Computed properties of Fe4As (P-43m)

Fe4As was derived from Fe4N (P-43m) by replacing N by As.

The geometry is from PBE (GPAW, 850 eV cutoff) under symmetry constraints. Single-point runs followed with r2SCAN (VASP). Values from the machine-learned potential PET-OMat-S follow a separate relaxation.

Computing times, on virtual CPUs of a shared server
Method | k-points | One run
PBE (GPAW) | 9×9×9 | 3.4 min on 2 CPUs
r2SCAN (VASP) | 9×9×9 | not given
PET-OMat-S | n/a | under 1 s on 1 CPU
One run is the wall time to compute the 5-atom cell from scratch, at fixed geometry with those k-points, plus any analysis of its bands, orbitals and charges, which differs between methods.

A machine-learned potential finds that this structure, once disturbed, distorts and gains at least 651 meV per atom. The density of states is a broadened average over interpolated bands, and can be 20% or more from the value at the Fermi level itself. The spins were started parallel, and another order may lie lower.

The crystal is cubic (P-43m). Its primitive cell in extended XYZ format, in Å:
5
Lattice="4.2542 0 0 0 4.2542 0 0 0 4.2542" pbc="T T T"
As 0 0 0
Fe 1.294 1.294 1.294
Fe 1.294 2.96 2.96
Fe 2.96 2.96 1.294
Fe 2.96 1.294 2.96

Property | Method and value
Formation energy (eV/atom) | PBE gives 0.752, PET-OMat-S gives 0.707
Spin moment per atom (μB) | PBE gives 1.79, r2SCAN gives 2.22
Volume per atom (Å³) | PBE gives 15.40, PET-OMat-S gives 15.55
Density of states at E_F (states/eV per atom) | PBE gives 1.10, r2SCAN gives 0.94

It has no band gap in PBE, and the states at the Fermi level are mainly Fe d.

At 0 K, PET-OMat-S finds it unstable against strain. In PBE it is unstable against its elements.